Computed properties of Zn5CdBe2S4Te4 (Cm)

Zn5CdBe2S4Te4 was derived from Cd3HgS2Te2 (Pm; itself made from CdS by substitution) by replacing Hg by Be, then replacing 83.3% of the Cd by Zn in an ordered pattern.

Structure relaxed by HSE06 in the program VASP. Relaxed separately: r2SCAN (VASP).

Computing times, on virtual CPUs of a shared Intel Xeon server
Method | k-points | One run
HSE06 (VASP) | 2×2×2 | 5 min on 8 CPUs
r2SCAN (VASP) | 4×4×4 | 4.4 min on 8 CPUs
PBE0 (VASP) | 2×2×2 | 3.5 min on 8 CPUs
One run is the wall time to compute the 16-atom cell from scratch, at fixed geometry with those k-points, plus any analysis of its bands, orbitals and charges, which differs between methods. Semilocal runs correct the energies, forces and stresses of HSE06 (VASP) for a coarse k-mesh, and a single run's time leaves them out.

Spin-orbit coupling is left out of the properties listed below, though the crystal holds Te. The formation energy's elemental references include the S8 molecule. The HSE06 k-mesh is coarse, which can put its gap about 0.05 eV off.

data_Zn5CdBe2S4Te4
_symmetry_space_group_name_H-M 'Cm'
_symmetry_Int_Tables_number 8
_cell_length_a 13.918
_cell_length_b 8.1
_cell_length_c 8.073
_cell_angle_alpha 90
_cell_angle_beta 124.77
_cell_angle_gamma 90
loop_
_atom_site_label
_atom_site_fract_x
_atom_site_fract_y
_atom_site_fract_z
S1 0.6234 0 0.3986
S2 0.1179 0 0.3805
S3 0.3708 0.262 0.8671
Zn1 0.2587 0.25 0.995
Zn2 0.9918 0 0.0073
Cd1 0.4923 0 0.0126
Zn3 0.2415 0.2503 0.5083
Te1 0.3864 0.25 0.386
Te2 0.1187 0 0.8559
Te3 0.6212 0 0.8522
Be1 0.5099 0 0.4912
Be2 0.01 0 0.4888

Method | Band gap (eV) | Formation energy (eV/atom) | Volume per atom (Å³)
HSE06 | 1.62 | −0.700 | 23.36
r2SCAN | 1.14 | −0.701 | 23.20

In HSE06 the gap is direct in this ordered cell; the valence edge is mainly Te p; the conduction edge is mainly Zn s and S s. PBE0 typically makes a semiconductor's gap 0.5 eV too wide. The hybrid PBE0 in the program VASP disagrees on the band gap, giving 2.28 eV. PBEsol in the program VASP disagrees on the band gap, giving 0.64 eV.

At 0 K, the machine-learned potential PET-OMAD-S+D3(BJ) finds no imaginary vibration at the zone centre.